Relaxed structures: Pd4Ag3

Films of Pd4Ag3 were cut with (001) or (101) faces. Each has the bulk's composition, and bare surfaces. Indices refer to the conventional cell of the ordered crystal (I4/mmm). On the cubic axes of the simpler crystal in which Pd and Ag aren't told apart, (001) is of the type {100} and (101) is of the type {771}. The in-plane lattice was held at the bulk's, and all atoms relaxed.

Pd4Ag3 (I4/mmm), relaxed in r2SCAN:
{"group": "I4/mmm", "cell": {"a": 2.801, "c": 28.271}, "sites": [["Ag", "2a", 0, 0, 0], ["Ag", "4e", 0, 0, 0.2877], ["Pd", "4e", 0, 0, 0.1408], ["Pd", "4e", 0, 0, 0.4279]]}

Pd4Ag3 (I4/mmm), relaxed in PBEsol:
{"group": "I4/mmm", "cell": {"a": 2.773, "c": 27.991}, "sites": [["Ag", "2a", 0, 0, 0], ["Ag", "4e", 0, 0, 0.2875], ["Pd", "4e", 0, 0, 0.1407], ["Pd", "4e", 0, 0, 0.4278]]}

The (001) surface of Pd4Ag3 (I4/mmm), 14.0 Å film, relaxed in r2SCAN:
7
Lattice="2.8009 0 0 0 2.8009 0 0 0 24.8944" pbc="T T F"
Ag 0 0 6.48
Pd 1.4 1.4 8.471
Pd 0 0 10.414
Ag 1.4 1.4 12.447
Pd 0 0 14.481
Pd 1.4 1.4 16.424
Ag 0 0 18.414

The (001) surface of Pd4Ag3 (I4/mmm), 14.0 Å film, relaxed in PBEsol:
7
Lattice="2.7734 0 0 0 2.7734 0 0 0 24.8944" pbc="T T F"
Ag 0 0 6.532
Pd 1.387 1.387 8.511
Pd 0 0 10.432
Ag 1.387 1.387 12.447
Pd 0 0 14.462
Pd 1.387 1.387 16.383
Ag 0 0 18.362

The (101) surface of Pd4Ag3 (I4/mmm), 8.3 Å film, relaxed in r2SCAN:
21
Lattice="2.8009 0 0 -1.4005 14.2049 0 0 0 20.8813" pbc="T T F"
Pd 1.4 1.881 6.678
Ag 1.4 5.73 6.852
Pd 1.4 9.989 7.367
Ag 1.4 13.881 7.618
Pd 0 3.72 8.121
Ag 0 7.772 8.287
Pd 0 11.795 8.84
Pd 1.4 1.625 9.306
Ag 1.4 5.59 9.674
Pd 1.4 9.641 9.991
Ag 1.4 13.652 10.441
Pd 0 3.459 10.89
Ag 0 7.51 11.207
Pd 0 11.475 11.575
Pd 1.4 1.305 12.041
Ag 1.4 5.328 12.594
Pd 1.4 9.38 12.76
Ag 1.4 13.424 13.263
Pd 0 3.111 13.515
Ag 0 7.369 14.029
Pd 0 11.219 14.204

The (101) surface of Pd4Ag3 (I4/mmm), 8.3 Å film, relaxed in PBEsol:
21
Lattice="2.7734 0 0 -1.3867 14.0645 0 0 0 20.8813" pbc="T T F"
Pd 1.387 1.872 6.697
Ag 1.387 5.685 6.891
Pd 1.387 9.897 7.396
Ag 1.387 13.751 7.642
Pd 0 3.676 8.137
Ag 0 7.696 8.322
Pd 0 11.679 8.85
Pd 1.387 1.605 9.313
Ag 1.387 5.537 9.679
Pd 1.387 9.554 10.003
Ag 1.387 13.517 10.441
Pd 0 3.416 10.878
Ag 0 7.434 11.202
Pd 0 11.366 11.568
Pd 1.387 1.291 12.031
Ag 1.387 5.275 12.56
Pd 1.387 9.295 12.744
Ag 1.387 13.284 13.24
Pd 0 3.074 13.485
Ag 0 7.285 13.99
Pd 0 11.098 14.184
